Relaxed structures: Hf4Ti3N7

The amount of O in Hf4Ti3N7 was varied, by putting it in place of one N atom (site 1 of 4) in cells of 56 and 14 atoms. In each cell the atoms and the lattice relaxed.

Hf4Ti3N7 (R-3m), relaxed in r2SCAN+D3(BJ)-ATM:
{"group": "R-3m", "cell": {"a": 3.123, "c": 53.069}, "sites": [["Hf", "6c", 0, 0, 0.2865], ["Hf", "6c", 0, 0, 0.4307], ["N", "3b", 0, 0, 0.5], ["N", "6c", 0, 0, 0.0722], ["N", "6c", 0, 0, 0.2117], ["N", "6c", 0, 0, 0.3561], ["Ti", "3a", 0, 0, 0], ["Ti", "6c", 0, 0, 0.1448]]}

O substituting for N (site 1 of 4) in Hf4Ti3N7 (R-3m), 3.57% O, relaxed in r2SCAN:
{"group": "R3m", "cell": {"a": 6.259, "c": 53.241}, "sites": [["Hf", "3a", 0, 0, 0.0691], ["Hf", "3a", 0, 0, 0.2133], ["Hf", "3a", 0, 0, 0.7862], ["Hf", "3a", 0, 0, 0.9308], ["Hf", "9b", 0.0003, 0.5001, 0.9309], ["Hf", "9b", 0.0007, 0.5003, 0.0694], ["Hf", "9b", 0.167, 0.334, 0.547], ["Hf", "9b", 0.1711, 0.3421, 0.1191], ["N", "3a", 0, 0, 0], ["N", "3a", 0, 0, 0.2882], ["N", "3a", 0, 0, 0.4274], ["N", "3a", 0, 0, 0.5722], ["N", "3a", 0, 0, 0.7118], ["N", "3a", 0, 0, 0.8569], ["N", "9b", 0, 0.5, 0], ["N", "9b", 0, 0.5, 0.2882], ["N", "9b", 0.0004, 0.5002, 0.7117], ["N", "9b", 0.0018, 0.5009, 0.8558], ["N", "9b", 0.1673, 0.3345, 0.9057], ["N", "9b", 0.1673, 0.3345, 0.4771], ["N", "9b", 0.1676, 0.3353, 0.7612], ["O", "3a", 0, 0, 0.1434], ["Ti", "3a", 0, 0, 0.3551], ["Ti", "3a", 0, 0, 0.5], ["Ti", "3a", 0, 0, 0.6449], ["Ti", "9b", 0, 0.5, 0.6449], ["Ti", "9b", 0.0001, 0.5001, 0.355], ["Ti", "9b", 0.0223, 0.5111, 0.5008]]}

O substituting for N (site 1 of 4) in Hf4Ti3N7 (R-3m), 3.57% O, relaxed in PBEsol:
{"group": "R3m", "cell": {"a": 6.217, "c": 52.94}, "sites": [["Hf", "3a", 0, 0, 0.0692], ["Hf", "3a", 0, 0, 0.2138], ["Hf", "3a", 0, 0, 0.7866], ["Hf", "3a", 0, 0, 0.9309], ["Hf", "9b", 0.0004, 0.5002, 0.7863], ["Hf", "9b", 0.0072, 0.5036, 0.2142], ["Hf", "9b", 0.1667, 0.3335, 0.4024], ["Hf", "9b", 0.1668, 0.3336, 0.264], ["N", "3a", 0, 0, 0.1434], ["N", "3a", 0, 0, 0.2886], ["N", "3a", 0, 0, 0.4278], ["N", "3a", 0, 0, 0.5725], ["N", "3a", 0, 0, 0.7115], ["N", "3a", 0, 0, 0], ["N", "9b", 0, 0.5, 0.7115], ["N", "9b", 0.0005, 0.5002, 0.856], ["N", "9b", 0.0011, 0.5005, 0.4276], ["N", "9b", 0.0015, 0.5007, 0.5722], ["N", "9b", 0.1667, 0.3334, 0.3334], ["N", "9b", 0.1667, 0.3334, 0.6219], ["N", "9b", 0.1675, 0.3351, 0.4777], ["O", "3a", 0, 0, 0.8561], ["Ti", "3a", 0, 0, 0.3552], ["Ti", "3a", 0, 0, 0.5], ["Ti", "3a", 0, 0, 0.6448], ["Ti", "9b", 0.1668, 0.3335, 0.6885], ["Ti", "9b", 0.1668, 0.3335, 0.9782], ["Ti", "9b", 0.1767, 0.3534, 0.8326]]}

O substituting for N (site 1 of 4) in Hf4Ti3N7 (R-3m), 3.57% O, relaxed in r2SCAN+D3(BJ)-ATM:
{"group": "R3m", "cell": {"a": 6.245, "c": 53.133}, "sites": [["Hf", "3a", 0, 0, 0.2866], ["Hf", "3a", 0, 0, 0.4309], ["Hf", "3a", 0, 0, 0.5692], ["Hf", "3a", 0, 0, 0.7138], ["Hf", "9b", 0.0005, 0.5003, 0.2863], ["Hf", "9b", 0.0086, 0.5043, 0.7142], ["Hf", "9b", 0.1668, 0.3336, 0.9025], ["Hf", "9b", 0.167, 0.3339, 0.764], ["N", "3a", 0, 0, 0.0726], ["N", "3a", 0, 0, 0.2118], ["N", "3a", 0, 0, 0.5], ["N", "3a", 0, 0, 0.6431], ["N", "3a", 0, 0, 0.7883], ["N", "3a", 0, 0, 0.9278], ["N", "9b", 0, 0.5, 0.2117], ["N", "9b", 0.0011, 0.5006, 0.3562], ["N", "9b", 0.0011, 0.5006, 0.9276], ["N", "9b", 0.0019, 0.501, 0.0722], ["N", "9b", 0.1667, 0.3334, 0.8333], ["N", "9b", 0.1668, 0.3337, 0.1216], ["N", "9b", 0.1676, 0.3352, 0.9775], ["O", "3a", 0, 0, 0.3565], ["Ti", "3a", 0, 0, 0], ["Ti", "3a", 0, 0, 0.1448], ["Ti", "3a", 0, 0, 0.8551], ["Ti", "9b", 0.1667, 0.3334, 0.1885], ["Ti", "9b", 0.1668, 0.3335, 0.4783], ["Ti", "9b", 0.1775, 0.3551, 0.3326]]}

O substituting for N (site 1 of 4) in Hf4Ti3N7 (R-3m), 14.3% O, relaxed in r2SCAN:
14
Lattice="0 0 3.1227 0 -2.7043 1.5613 17.8499 0.9014 -1.5613" pbc="T T T"
Ti 0.137 0 0
N 3.892 0 0
Ti 7.755 0 0
N 11.324 0 0
Hf 15.227 0 0
N 1.216 -0.901 1.561
Hf 5.231 -0.901 1.561
N 8.919 -0.901 1.561
Hf 12.635 -0.901 1.561
O 16.642 -0.901 1.561
Hf 2.519 -1.803 3.123
N 6.509 -1.803 3.123
Ti 10.07 -1.803 3.123
N 13.948 -1.803 3.123

O substituting for N (site 1 of 4) in Hf4Ti3N7 (R-3m), 14.3% O, relaxed in PBEsol:
14
Lattice="0 0 3.1028 0 -2.6871 1.5514 17.7377 0.8957 -1.5514" pbc="T T T"
Ti 0.122 0 0
N 3.863 0 0
Ti 7.703 0 0
N 11.238 0 0
Hf 15.144 0 0
N 1.196 -0.896 1.551
Hf 5.199 -0.896 1.551
N 8.862 -0.896 1.551
Hf 12.55 -0.896 1.551
O 16.546 -0.896 1.551
Hf 2.507 -1.791 3.103
N 6.486 -1.791 3.103
Ti 10.013 -1.791 3.103
N 13.867 -1.791 3.103

O substituting for N (site 1 of 4) in Hf4Ti3N7 (R-3m), 14.3% O, relaxed in r2SCAN+D3(BJ)-ATM:
14
Lattice="0 0 3.1161 0 -2.6986 1.558 17.8084 0.8995 -1.558" pbc="T T T"
Ti 0.133 0 0
N 3.883 0 0
Ti 7.737 0 0
N 11.295 0 0
Hf 15.194 0 0
N 1.211 -0.9 1.558
Hf 5.219 -0.9 1.558
N 8.898 -0.9 1.558
Hf 12.605 -0.9 1.558
O 16.606 -0.9 1.558
Hf 2.513 -1.799 3.116
N 6.497 -1.799 3.116
Ti 10.047 -1.799 3.116
N 13.916 -1.799 3.116
